Relaxed structures: Ge7Si3

One point defect at a time was put into Ge7Si3: Si vacancy (site 3 of 3); Si-on-Ge antisite (site 5 of 7). The perfect cell has 30 atoms. Its lattice was held, and the atoms relaxed.

A neutral Si vacancy (site 3 of 3) in Ge7Si3 (R3m), 30-atom cell, relaxed in PBEsol (GPAW):
29
Lattice="-5.9488 3.4348 0.0004 -5.949 -3.4344 0.0002 1.9838 1.1443 16.1791" pbc="T T T"
Ge -7.922 0.006 0.015
Ge -5.937 -1.151 0.904
Ge -1.983 -1.132 0.904
Ge -3.977 2.284 0.879
Si -5.934 -1.153 3.349
Si -1.983 -1.127 3.349
Si -3.982 2.281 3.336
Si -9.882 1.124 4.108
Si -5.979 1.127 4.108
Si -1.984 1.184 4.107
Ge -9.815 1.086 6.562
Ge -6.047 1.088 6.565
Ge -1.984 1.26 6.562
Ge -3.965 -0.001 7.291
Ge 0 0.001 7.291
Ge -7.932 -0.001 7.921
Si -3.964 -0.004 9.681
Si -0.002 0.003 9.681
Ge -6.142 -1.028 10.243
Ge -7.927 2.063 10.243
Ge -3.775 2.399 10.238
Ge -5.978 -1.125 12.759
Ge -7.928 2.254 12.759
Ge -3.939 2.304 12.757
Ge -3.969 -2.288 13.672
Ge -5.943 1.148 13.692
Ge -1.982 1.14 13.672
Ge -3.975 -2.285 16.162
Ge -1.983 1.133 16.162

A neutral Si-on-Ge antisite (site 5 of 7) in Ge7Si3 (R3m), 30-atom cell, relaxed in PBEsol (GPAW):
30
Lattice="-5.9488 3.4348 0.0004 -5.949 -3.4344 0.0002 1.9838 1.1443 16.1791" pbc="T T T"
Ge -7.931 -0.004 0.031
Ge -3.963 0.002 0.031
Ge -0.004 0.003 0.031
Ge -5.946 -1.143 0.882
Ge -7.932 2.287 0.878
Ge -3.968 2.291 0.878
Si -5.948 -1.144 3.296
Si -7.932 2.289 3.29
Si -3.967 2.29 3.29
Si -9.913 1.144 4.026
Si -5.949 1.147 4.026
Si -1.985 1.144 4.022
Ge -9.912 1.144 6.437
Ge -5.949 1.148 6.436
Ge -1.985 1.143 6.434
Ge -7.927 -0.003 7.286
Ge -3.97 -0.002 7.286
Ge 0 0.005 7.286
Si -7.901 -0.018 9.692
Si -3.996 -0.018 9.693
Si 0 0.035 9.692
Si -5.948 -1.145 10.459
Ge -1.982 -1.145 10.462
Ge -3.965 2.29 10.462
Ge -5.948 -1.145 12.881
Ge -1.982 -1.145 12.922
Ge -3.965 2.29 12.923
Ge -3.971 -2.286 13.754
Ge -5.948 1.138 13.754
Ge -1.977 1.148 13.754
